Relaxed structures: CaPdAg4

Biaxial strain was applied to CaPdAg4 in the (111) plane. Positive strain is tensile. The atoms and the rest of the lattice relaxed, so that the only stress is the imposed one.

CaPdAg4 (F-43m), relaxed in LDA (Quantum ESPRESSO):
{"group": "F-43m", "cell": {"a": 7.525}, "sites": [["Ag", "16e", 0.1246, 0.1246, 0.3754], ["Ca", "4a", 0, 0, 0], ["Pd", "4d", 0.25, 0.25, 0.75]]}

CaPdAg4 (F-43m), relaxed in SCAN+rVV10 (VASP):
{"group": "F-43m", "cell": {"a": 7.659}, "sites": [["Ag", "16e", 0.1246, 0.1246, 0.6246], ["Ca", "4a", 0, 0, 0], ["Pd", "4c", 0.25, 0.25, 0.25]]}

CaPdAg4 (F-43m), -1% biaxial strain in the (111) plane, relaxed in r2SCAN (our DFT code):
{"group": "R3m", "cell": {"a": 5.407, "c": 13.504}, "sites": [["Ag", "3a", 0, 0, 0.3751], ["Ag", "9b", 0.1671, 0.3343, 0.2077], ["Ca", "3a", 0, 0, 0.0008], ["Pd", "3a", 0, 0, 0.751]]}

CaPdAg4 (F-43m), -1% biaxial strain in the (111) plane, relaxed in PBEsol (our DFT code):
{"group": "R3m", "cell": {"a": 5.35, "c": 13.356}, "sites": [["Ag", "3a", 0, 0, 0.3752], ["Ag", "9b", 0.1672, 0.3343, 0.2078], ["Ca", "3a", 0, 0, 0.0007], ["Pd", "3a", 0, 0, 0.7507]]}

CaPdAg4 (F-43m), -1% biaxial strain in the (111) plane, relaxed in SCAN+rVV10 (VASP):
{"group": "R3m", "cell": {"a": 5.361, "c": 13.416}, "sites": [["Ag", "3a", 0, 0, 0.6256], ["Ag", "9b", 0.001, 0.5005, 0.1263], ["Ca", "3a", 0, 0, 0.9994], ["Pd", "3a", 0, 0, 0.246]]}

CaPdAg4 (F-43m), -1% biaxial strain in the (111) plane, relaxed in HSE06 (our DFT code):
{"group": "R3m", "cell": {"a": 5.455, "c": 13.615}, "sites": [["Ag", "3a", 0, 0, 0.6249], ["Ag", "9b", 0.001, 0.5005, 0.1256], ["Ca", "3a", 0, 0, 0.9992], ["Pd", "3a", 0, 0, 0.2492]]}

CaPdAg4 (F-43m), -0.5% biaxial strain in the (111) plane, relaxed in r2SCAN (our DFT code):
{"group": "R3m", "cell": {"a": 5.434, "c": 13.441}, "sites": [["Ag", "3a", 0, 0, 0.6247], ["Ag", "9b", 0.001, 0.5005, 0.1254], ["Ca", "3a", 0, 0, 0.9996], ["Pd", "3a", 0, 0, 0.2495]]}

CaPdAg4 (F-43m), -0.5% biaxial strain in the (111) plane, relaxed in PBEsol (our DFT code):
{"group": "R3m", "cell": {"a": 5.377, "c": 13.297}, "sites": [["Ag", "3a", 0, 0, 0.3753], ["Ag", "9b", 0.1672, 0.3344, 0.208], ["Ca", "3a", 0, 0, 0.0004], ["Pd", "3a", 0, 0, 0.7504]]}

CaPdAg4 (F-43m), -0.5% biaxial strain in the (111) plane, relaxed in SCAN+rVV10 (VASP):
{"group": "R3m", "cell": {"a": 5.388, "c": 13.347}, "sites": [["Ag", "3a", 0, 0, 0.3746], ["Ag", "9b", 0.1672, 0.3345, 0.2073], ["Ca", "3a", 0, 0, 0.0002], ["Pd", "3a", 0, 0, 0.7534]]}

CaPdAg4 (F-43m), -0.5% biaxial strain in the (111) plane, relaxed in HSE06 (our DFT code):
{"group": "R3m", "cell": {"a": 5.482, "c": 13.556}, "sites": [["Ag", "3a", 0, 0, 0.3753], ["Ag", "9b", 0.1672, 0.3344, 0.208], ["Ca", "3a", 0, 0, 0.0004], ["Pd", "3a", 0, 0, 0.7504]]}

CaPdAg4 (F-43m), +0.5% biaxial strain in the (111) plane, relaxed in r2SCAN (our DFT code):
{"group": "R3m", "cell": {"a": 5.489, "c": 13.318}, "sites": [["Ag", "3a", 0, 0, 0.6244], ["Ag", "9b", 0.0012, 0.5006, 0.1249], ["Ca", "3a", 0, 0, 0.0004], ["Pd", "3a", 0, 0, 0.2505]]}

CaPdAg4 (F-43m), +0.5% biaxial strain in the (111) plane, relaxed in PBEsol (our DFT code):
{"group": "R3m", "cell": {"a": 5.432, "c": 13.18}, "sites": [["Ag", "3a", 0, 0, 0.3756], ["Ag", "9b", 0.1673, 0.3345, 0.2084], ["Ca", "3a", 0, 0, 0.9996], ["Pd", "3a", 0, 0, 0.7496]]}

CaPdAg4 (F-43m), +0.5% biaxial strain in the (111) plane, relaxed in SCAN+rVV10 (VASP):
{"group": "R3m", "cell": {"a": 5.443, "c": 13.213}, "sites": [["Ag", "3a", 0, 0, 0.6237], ["Ag", "9b", 0.0012, 0.5006, 0.1244], ["Ca", "3a", 0, 0, 0.0001], ["Pd", "3a", 0, 0, 0.2531]]}

CaPdAg4 (F-43m), +0.5% biaxial strain in the (111) plane, relaxed in HSE06 (our DFT code):
{"group": "R3m", "cell": {"a": 5.537, "c": 13.44}, "sites": [["Ag", "3a", 0, 0, 0.3756], ["Ag", "9b", 0.1673, 0.3346, 0.2084], ["Ca", "3a", 0, 0, 0.9996], ["Pd", "3a", 0, 0, 0.7495]]}

CaPdAg4 (F-43m), +1% biaxial strain in the (111) plane, relaxed in r2SCAN (our DFT code):
{"group": "R3m", "cell": {"a": 5.516, "c": 13.258}, "sites": [["Ag", "3a", 0, 0, 0.3758], ["Ag", "9b", 0.1673, 0.3346, 0.2087], ["Ca", "3a", 0, 0, 0.9992], ["Pd", "3a", 0, 0, 0.7489]]}

CaPdAg4 (F-43m), +1% biaxial strain in the (111) plane, relaxed in PBEsol (our DFT code):
{"group": "R3m", "cell": {"a": 5.459, "c": 13.122}, "sites": [["Ag", "3a", 0, 0, 0.3757], ["Ag", "9b", 0.1673, 0.3346, 0.2087], ["Ca", "3a", 0, 0, 0.9992], ["Pd", "3a", 0, 0, 0.7491]]}

CaPdAg4 (F-43m), +1% biaxial strain in the (111) plane, relaxed in LDA (Quantum ESPRESSO):
{"group": "R3m", "cell": {"a": 5.374, "c": 12.919}, "sites": [["Ag", "3a", 0, 0, 0.3757], ["Ag", "9b", 0.1673, 0.3346, 0.2086], ["Ca", "3a", 0, 0, 0.9992], ["Pd", "3a", 0, 0, 0.7494]]}

CaPdAg4 (F-43m), +1% biaxial strain in the (111) plane, relaxed in SCAN+rVV10 (VASP):
{"group": "R3m", "cell": {"a": 5.47, "c": 13.156}, "sites": [["Ag", "3a", 0, 0, 0.3763], ["Ag", "9b", 0.1674, 0.3347, 0.2091], ["Ca", "3a", 0, 0, 0.9995], ["Pd", "3a", 0, 0, 0.7468]]}

CaPdAg4 (F-43m), +1% biaxial strain in the (111) plane, relaxed in HSE06 (our DFT code):
{"group": "R3m", "cell": {"a": 5.565, "c": 13.385}, "sites": [["Ag", "3a", 0, 0, 0.3757], ["Ag", "9b", 0.1673, 0.3346, 0.2087], ["Ca", "3a", 0, 0, 0.9992], ["Pd", "3a", 0, 0, 0.7491]]}

CaPdAg4 (F-43m), +1% biaxial strain in the (111) plane, other dimensions held, relaxed in r2SCAN (our DFT code):
{"group": "R3m", "cell": {"a": 5.516, "c": 13.379}, "sites": [["Ag", "3a", 0, 0, 0.3757], ["Ag", "9b", 0.1673, 0.3346, 0.2085], ["Ca", "3a", 0, 0, 0.9996], ["Pd", "3a", 0, 0, 0.7492]]}

CaPdAg4 (F-43m), +1% biaxial strain in the (111) plane, other dimensions held, relaxed in PBEsol (our DFT code):
{"group": "R3m", "cell": {"a": 5.459, "c": 13.238}, "sites": [["Ag", "3a", 0, 0, 0.3756], ["Ag", "9b", 0.1673, 0.3346, 0.2085], ["Ca", "3a", 0, 0, 0.9996], ["Pd", "3a", 0, 0, 0.7493]]}

CaPdAg4 (F-43m), +1% biaxial strain in the (111) plane, other dimensions held, relaxed in SCAN+rVV10 (VASP):
{"group": "R3m", "cell": {"a": 5.47, "c": 13.265}, "sites": [["Ag", "3a", 0, 0, 0.3767], ["Ag", "9b", 0.1673, 0.3346, 0.2093], ["Ca", "3a", 0, 0, 0.9998], ["Pd", "3a", 0, 0, 0.7455]]}

CaPdAg4 (F-43m), +1% biaxial strain in the (111) plane, other dimensions held, relaxed in HSE06 (our DFT code):
{"group": "R3m", "cell": {"a": 5.565, "c": 13.496}, "sites": [["Ag", "3a", 0, 0, 0.3756], ["Ag", "9b", 0.1673, 0.3346, 0.2085], ["Ca", "3a", 0, 0, 0.9996], ["Pd", "3a", 0, 0, 0.7492]]}
